Relaxed structures: Hf3ZrS8

The amount of Br in Hf3ZrS8 was varied, by putting it in place of one S atom (site 1 of 4) in cells of 24 and 12 atoms. In each cell the atoms and the lattice relaxed.

Br substituting for S (site 1 of 4) in Hf3ZrS8 (C2/m), 6.25% Br, spin-polarized, relaxed in PBE+D3(BJ) (VASP):
24
Lattice="3.6026 -6.2421 -0.0009 3.6001 6.2406 0.0026 -1.7987 3.1199 11.6224" pbc="T T T"
S 3.593 -2.104 1.437
S 3.609 4.137 1.441
S 1.801 1.057 1.46
S 5.401 1.067 1.451
Br 1.801 5.2 4.155
S 1.802 -1.023 4.383
S 0.017 2.071 4.385
S 3.586 2.07 4.385
Hf 1.802 -3.122 5.83
Hf 0.062 0.035 5.885
Hf 3.541 0.035 5.887
Hf 1.801 3.048 5.889
S 3.622 -2.071 7.278
S 5.403 1.019 7.28
S 3.585 4.17 7.282
S 1.803 1.039 7.372
S 1.808 -1.027 10.136
S 0 2.067 10.125
S 3.606 2.062 10.134
S 1.798 5.216 10.139
Zr 1.806 -3.121 11.604
Hf 3.604 -0.004 11.604
Zr 1.801 3.121 11.601
Hf 3.602 6.239 11.587

Br substituting for S (site 1 of 4) in Hf3ZrS8 (C2/m), 12.5% Br, spin-polarized, relaxed in PBE+D3(BJ) (VASP):
12
Lattice="-3.5916 0 0 0 -6.2395 -0.0035 1.7958 3.122 11.721" pbc="T T T"
S -1.796 -5.167 1.445
S 0 -2.099 1.427
Br -1.796 -1.032 4.222
S 0 -4.174 4.448
Hf -1.796 -3.21 5.951
Hf 0 0.068 5.983
S 0 -2.056 7.335
S -1.796 1.028 7.438
S -1.796 -1.021 10.213
S 0 2.067 10.208
Zr -1.796 -3.111 11.681
Hf 0 0.004 11.673
